Relaxed structures: TiPdGe

A uniaxial stress strained TiPdGe along [11-20]. Positive strain is tensile. Indices refer to the conventional cell of the ordered crystal (P-62m). The atoms and the rest of the lattice relaxed, so that the only stress is the imposed one.

TiPdGe (P-62m), -1% uniaxial strain along [11-20], relaxed in PBEsol (VASP):
{"group": "Amm2", "cell": {"a": 3.709, "b": 11.371, "c": 6.488}, "sites": [["Ge", "2b", 0.5, 0, 0.0003], ["Ge", "4d", 0, 0.1665, 0.5002], ["Pd", "2a", 0, 0, 0.7423], ["Pd", "4d", 0, 0.1293, 0.1276], ["Ti", "2b", 0.5, 0, 0.4139], ["Ti", "4e", 0.5, 0.2068, 0.7938]]}

TiPdGe (P-62m), -2% uniaxial strain along [11-20], relaxed in PBEsol (VASP):
{"group": "Amm2", "cell": {"a": 3.728, "b": 11.395, "c": 6.423}, "sites": [["Ge", "2b", 0.5, 0, 0.0007], ["Ge", "4d", 0, 0.1663, 0.5005], ["Pd", "2a", 0, 0, 0.743], ["Pd", "4d", 0, 0.1294, 0.126], ["Ti", "2b", 0.5, 0, 0.4152], ["Ti", "4e", 0.5, 0.2073, 0.7941]]}

TiPdGe (P-62m), -3% uniaxial strain along [11-20], relaxed in PBEsol (VASP):
{"group": "Amm2", "cell": {"a": 3.747, "b": 11.426, "c": 6.357}, "sites": [["Ge", "2b", 0.5, 0, 0.0007], ["Ge", "4d", 0, 0.1662, 0.5009], ["Pd", "2a", 0, 0, 0.7435], ["Pd", "4d", 0, 0.1296, 0.1243], ["Ti", "2b", 0.5, 0, 0.4161], ["Ti", "4e", 0.5, 0.2079, 0.7947]]}

TiPdGe (P-62m), -3% uniaxial strain along [11-20], other dimensions held, relaxed in PBEsol (VASP):
{"group": "Amm2", "cell": {"a": 3.689, "b": 11.351, "c": 6.357}, "sites": [["Ge", "2b", 0.5, 0, 0.0009], ["Ge", "4d", 0, 0.1663, 0.5007], ["Pd", "2a", 0, 0, 0.7429], ["Pd", "4d", 0, 0.1297, 0.1253], ["Ti", "2b", 0.5, 0, 0.4151], ["Ti", "4e", 0.5, 0.2072, 0.7946]]}
